Relaxed structures: FeCoPdNi

The amount of Cu in FeCoPdNi was varied, by putting it in place of one Co atom in cells of 32 and 16 atoms. In each cell the atoms and the lattice relaxed.

Cu substituting for Co in FeCoPdNi (Pmmm), 12.5% Cu, spin-polarized, relaxed in PBEsol (VASP):
{"group": "Fmmm", "cell": {"a": 7.36, "b": 14.268, "c": 14.391}, "sites": [["Co", "4a", 0, 0, 0], ["Co", "8c", 0, 0.25, 0.25], ["Co", "8h", 0, 0.2493, 0], ["Co", "8i", 0, 0, 0.2506], ["Cu", "4b", 0, 0, 0.5], ["Fe", "16m", 0, 0.1248, 0.1251], ["Fe", "16m", 0, 0.1276, 0.3735], ["Ni", "16j", 0.25, 0.25, 0.1251], ["Ni", "16n", 0.2474, 0, 0.126], ["Pd", "16k", 0.25, 0.1252, 0.25], ["Pd", "16o", 0.2495, 0.1251, 0.5]]}

Cu substituting for Co in FeCoPdNi (Pmmm), 25% Cu, spin-polarized, relaxed in PBEsol (VASP):
{"group": "Immm", "cell": {"a": 7.153, "b": 7.231, "c": 7.33}, "sites": [["Co", "2b", 0, 0.5, 0.5], ["Co", "2c", 0, 0, 0.5], ["Co", "2d", 0, 0.5, 0], ["Cu", "2a", 0, 0, 0], ["Fe", "8n", 0.2444, 0.2463, 0.5], ["Ni", "8l", 0, 0.2516, 0.2512], ["Pd", "8m", 0.25, 0, 0.2489]]}
